Relaxed structures: RhCu2In

In RhCu2In, one Rh atom in 8 was replaced by Co, Ru or Ag. All runs used one cell of 32 atoms, in which the atoms and the lattice relaxed.

RhCu2In (P4/mmm), relaxed in PBEsol:
{"group": "P4/mmm", "cell": {"a": 3.78, "c": 3.91}, "sites": [["Cu", "2e", 0, 0.5, 0.5], ["In", "1c", 0.5, 0.5, 0], ["Rh", "1a", 0, 0, 0]]}

RhCu2In (P4/mmm), relaxed in HSE06:
{"group": "P4/mmm", "cell": {"a": 3.793, "c": 4.005}, "sites": [["Cu", "2e", 0, 0.5, 0.5], ["In", "1c", 0.5, 0.5, 0], ["Rh", "1a", 0, 0, 0]]}

Co substituting for Rh in RhCu2In (P4/mmm), 1 in 8, relaxed in r2SCAN:
{"group": "I4/mmm", "cell": {"a": 10.691, "c": 7.879}, "sites": [["Co", "2a", 0, 0, 0], ["Cu", "16k", 0.1252, 0.3748, 0.25], ["Cu", "16m", 0.123, 0.123, 0.2475], ["In", "8i", 0, 0.2469, 0], ["In", "8j", 0, 0.2499, 0.5], ["Rh", "2b", 0, 0, 0.5], ["Rh", "4c", 0, 0.5, 0], ["Rh", "8h", 0.2497, 0.2497, 0.5]]}

Co substituting for Rh in RhCu2In (P4/mmm), 1 in 8, relaxed in PBEsol:
{"group": "I4/mmm", "cell": {"a": 10.657, "c": 7.809}, "sites": [["Co", "2a", 0, 0, 0], ["Cu", "16k", 0.1251, 0.3749, 0.25], ["Cu", "16m", 0.1232, 0.1232, 0.2478], ["In", "8i", 0, 0.2469, 0], ["In", "8j", 0, 0.2499, 0.5], ["Rh", "2b", 0, 0, 0.5], ["Rh", "4c", 0, 0.5, 0], ["Rh", "8h", 0.2498, 0.2498, 0.5]]}

Co substituting for Rh in RhCu2In (P4/mmm), 1 in 8, relaxed in HSE06:
{"group": "I4/mmm", "cell": {"a": 10.69, "c": 8.002}, "sites": [["Co", "2a", 0, 0, 0], ["Cu", "16k", 0.1252, 0.3748, 0.25], ["Cu", "16m", 0.1233, 0.1233, 0.2479], ["In", "8i", 0, 0.2464, 0], ["In", "8j", 0, 0.25, 0.5], ["Rh", "2b", 0, 0, 0.5], ["Rh", "4c", 0, 0.5, 0], ["Rh", "8h", 0.2497, 0.2497, 0.5]]}

Ru substituting for Rh in RhCu2In (P4/mmm), 1 in 8, relaxed in r2SCAN:
{"group": "I4/mmm", "cell": {"a": 10.732, "c": 7.885}, "sites": [["Cu", "16k", 0.1252, 0.3748, 0.25], ["Cu", "16m", 0.1244, 0.1244, 0.2494], ["In", "8i", 0, 0.2505, 0], ["In", "8j", 0, 0.2499, 0.5], ["Rh", "2b", 0, 0, 0.5], ["Rh", "4c", 0, 0.5, 0], ["Rh", "8h", 0.2497, 0.2497, 0.5], ["Ru", "2a", 0, 0, 0]]}

Ru substituting for Rh in RhCu2In (P4/mmm), 1 in 8, relaxed in PBEsol:
{"group": "I4/mmm", "cell": {"a": 10.698, "c": 7.814}, "sites": [["Cu", "16k", 0.1252, 0.3748, 0.25], ["Cu", "16m", 0.1244, 0.1244, 0.2495], ["In", "8i", 0, 0.2505, 0], ["In", "8j", 0, 0.2499, 0.5], ["Rh", "2b", 0, 0, 0.5], ["Rh", "4c", 0, 0.5, 0], ["Rh", "8h", 0.2498, 0.2498, 0.5], ["Ru", "2a", 0, 0, 0]]}

Ru substituting for Rh in RhCu2In (P4/mmm), 1 in 8, relaxed in HSE06:
{"group": "I4/mmm", "cell": {"a": 10.727, "c": 8.009}, "sites": [["Cu", "16k", 0.1253, 0.3747, 0.25], ["Cu", "16m", 0.1243, 0.1243, 0.2494], ["In", "8i", 0, 0.2502, 0], ["In", "8j", 0, 0.25, 0.5], ["Rh", "2b", 0, 0, 0.5], ["Rh", "4c", 0, 0.5, 0], ["Rh", "8h", 0.2497, 0.2497, 0.5], ["Ru", "2a", 0, 0, 0]]}

Ag substituting for Rh in RhCu2In (P4/mmm), 1 in 8, relaxed in r2SCAN:
{"group": "I4/mmm", "cell": {"a": 10.826, "c": 7.813}, "sites": [["Ag", "2a", 0, 0, 0], ["Cu", "16k", 0.1245, 0.3755, 0.25], ["Cu", "16m", 0.1273, 0.1273, 0.2513], ["In", "8i", 0, 0.2549, 0], ["In", "8j", 0, 0.2498, 0.5], ["Rh", "2b", 0, 0, 0.5], ["Rh", "4c", 0, 0.5, 0], ["Rh", "8h", 0.2488, 0.2488, 0]]}

Ag substituting for Rh in RhCu2In (P4/mmm), 1 in 8, relaxed in PBEsol:
{"group": "I4/mmm", "cell": {"a": 10.786, "c": 7.746}, "sites": [["Ag", "2a", 0, 0, 0], ["Cu", "16k", 0.1246, 0.3754, 0.25], ["Cu", "16m", 0.1271, 0.1271, 0.2512], ["In", "8i", 0, 0.2545, 0], ["In", "8j", 0, 0.2499, 0.5], ["Rh", "2b", 0, 0, 0.5], ["Rh", "4c", 0, 0.5, 0], ["Rh", "8h", 0.2489, 0.2489, 0]]}

Ag substituting for Rh in RhCu2In (P4/mmm), 1 in 8, relaxed in HSE06:
{"group": "I4/mmm", "cell": {"a": 10.826, "c": 7.942}, "sites": [["Ag", "2a", 0, 0, 0], ["Cu", "16k", 0.1245, 0.3755, 0.25], ["Cu", "16m", 0.1275, 0.1275, 0.2515], ["In", "8i", 0, 0.256, 0], ["In", "8j", 0, 0.2498, 0.5], ["Rh", "2b", 0, 0, 0.5], ["Rh", "4c", 0, 0.5, 0], ["Rh", "8h", 0.2485, 0.2485, 0]]}
